LaInSb (I41md)

LaInSb was modelled from LaInBi (I41md; itself made from LaGe2 by substitution) by replacing Bi by Sb.

The geometry is from PBE (420 eV cutoff) under symmetry constraints. Values from the machine-learned potential SevenNet-0 and r2SCAN+rVV10 follow a separate relaxation.

Computing times, on virtual CPUs of a shared Intel Xeon (Granite Rapids) server
Method | k-points | One run
PBE | 9×9×9 | 2.3 min on 1 CPU
r2SCAN+rVV10 | 9×9×9 | 1.8 min on 2 CPUs
SevenNet-0 | n/a | under 1 s on 1 CPU
One run is the wall time to compute the 6-atom cell from scratch, at fixed geometry with those k-points, plus any analysis of its bands, orbitals and charges, which differs between methods.

A machine-learned potential finds that this structure, once disturbed, distorts and gains at least 82 meV per atom. The density of states is a broadened average over interpolated bands, and can be 20% or more from the value at the Fermi level itself.

The crystal is tetragonal (I41md). Its primitive cell in extended XYZ format, in Å:
6
Lattice="0 -4.3489 0 -4.3489 0 0 2.1744 -2.1744 -10.0302" pbc="T T T"
In 0 -4.349 -3.408
In -2.174 -4.349 -8.423
La -2.174 -4.349 -0.166
La -2.174 -2.174 -5.181
Sb 0 -2.174 -1.441
Sb 0 -4.349 -6.456

At 0 K, SevenNet-0 finds a vibration that is very soft or unstable.

Property | PBE | SevenNet-0 | r2SCAN+rVV10
Formation energy (eV/atom) | −0.601 | −0.626 | −0.741
Volume per atom (Å³) | 31.62 | 33.00 | 30.68
Density of states at E_F (states/eV per atom) | 0.44 | n/a | 0.36

It has no band gap in PBE, and the states at the Fermi level are mainly La d and In p.